Relaxed structures: SnS2

Biaxial strain was applied to SnS2 in the (0001) plane. Positive strain is tensile. The atoms and the rest of the lattice relaxed, so that the only stress is the imposed one.

SnS2 (P-3m1), relaxed in PBE+D3 (CP2K):
{"group": "P-3m1", "cell": {"a": 3.716, "c": 5.852}, "sites": [["S", "2d", "1/3", "2/3", 0.2539], ["Sn", "1a", 0, 0, 0]]}

SnS2 (P-3m1), -2% biaxial strain in the (0001) plane, relaxed in optB86b-vdW (VASP):
{"group": "P-3m1", "cell": {"a": 3.608, "c": 5.981}, "sites": [["S", "2d", "1/3", "2/3", 0.2522], ["Sn", "1a", 0, 0, 0]]}

SnS2 (P-3m1), -2% biaxial strain in the (0001) plane, relaxed in PBE+D3 (CP2K):
{"group": "P-3m1", "cell": {"a": 3.642, "c": 5.958}, "sites": [["S", "2d", "1/3", "2/3", 0.2534], ["Sn", "1a", 0, 0, 0]]}

SnS2 (P-3m1), -1% biaxial strain in the (0001) plane, relaxed in optB86b-vdW (VASP):
{"group": "P-3m1", "cell": {"a": 3.645, "c": 5.93}, "sites": [["S", "2d", "1/3", "2/3", 0.2523], ["Sn", "1a", 0, 0, 0]]}

SnS2 (P-3m1), -1% biaxial strain in the (0001) plane, relaxed in PBE+D3 (CP2K):
{"group": "P-3m1", "cell": {"a": 3.679, "c": 5.908}, "sites": [["S", "2d", "1/3", "2/3", 0.2535], ["Sn", "1a", 0, 0, 0]]}

SnS2 (P-3m1), +1% biaxial strain in the (0001) plane, relaxed in optB86b-vdW (VASP):
{"group": "P-3m1", "cell": {"a": 3.718, "c": 5.818}, "sites": [["S", "2d", "1/3", "2/3", 0.2528], ["Sn", "1a", 0, 0, 0]]}

SnS2 (P-3m1), +1% biaxial strain in the (0001) plane, relaxed in PBE+D3 (CP2K):
{"group": "P-3m1", "cell": {"a": 3.753, "c": 5.792}, "sites": [["S", "2d", "1/3", "2/3", 0.2544], ["Sn", "1a", 0, 0, 0]]}

SnS2 (P-3m1), +2% biaxial strain in the (0001) plane, relaxed in optB86b-vdW (VASP):
{"group": "P-3m1", "cell": {"a": 3.755, "c": 5.756}, "sites": [["S", "2d", "1/3", "2/3", 0.2533], ["Sn", "1a", 0, 0, 0]]}

SnS2 (P-3m1), +2% biaxial strain in the (0001) plane, relaxed in r2SCAN+D3(BJ) (VASP):
{"group": "P-3m1", "cell": {"a": 3.726, "c": 5.853}, "sites": [["S", "2d", "1/3", "2/3", 0.2454], ["Sn", "1a", 0, 0, 0]]}

SnS2 (P-3m1), +2% biaxial strain in the (0001) plane, relaxed in PBE+D3 (CP2K):
{"group": "P-3m1", "cell": {"a": 3.79, "c": 5.724}, "sites": [["S", "2d", "1/3", "2/3", 0.2553], ["Sn", "1a", 0, 0, 0]]}

SnS2 (P-3m1), +2% biaxial strain in the (0001) plane, other dimensions held, relaxed in PBE+D3(BJ) (Quantum ESPRESSO) (doubtful):
{"group": "P-3m1", "cell": {"a": 3.741, "c": 5.781}, "sites": [["S", "2d", "1/3", "2/3", 0.2518], ["Sn", "1a", 0, 0, 0]]}

SnS2 (P-3m1), +2% biaxial strain in the (0001) plane, other dimensions held, relaxed in optB86b-vdW (VASP):
{"group": "P-3m1", "cell": {"a": 3.755, "c": 5.877}, "sites": [["S", "2d", "1/3", "2/3", 0.2486], ["Sn", "1a", 0, 0, 0]]}

SnS2 (P-3m1), +2% biaxial strain in the (0001) plane, other dimensions held, relaxed in r2SCAN+D3(BJ) (VASP):
{"group": "P-3m1", "cell": {"a": 3.726, "c": 5.95}, "sites": [["S", "2d", "1/3", "2/3", 0.2418], ["Sn", "1a", 0, 0, 0]]}

SnS2 (P-3m1), +2% biaxial strain in the (0001) plane, other dimensions held, relaxed in PBE+D3 (CP2K):
{"group": "P-3m1", "cell": {"a": 3.79, "c": 5.852}, "sites": [["S", "2d", "1/3", "2/3", 0.2504], ["Sn", "1a", 0, 0, 0]]}
